Relaxed structures: GeSi4

In GeSi4, every Si atom was replaced by Sn or Pb. Each began in the structure of GeSi4, and the atoms and the lattice relaxed within its symmetry.

GeSn4 (R-3m), relaxed in PBEsol:
{"group": "R-3m", "cell": {"a": 4.507, "c": 55.3}, "sites": [["Ge", "6c", 0, 0, 0.0748], ["Sn", "6c", 0, 0, 0.1228], ["Sn", "6c", 0, 0, 0.2729], ["Sn", "6c", 0, 0, 0.3242], ["Sn", "6c", 0, 0, 0.4745]]}
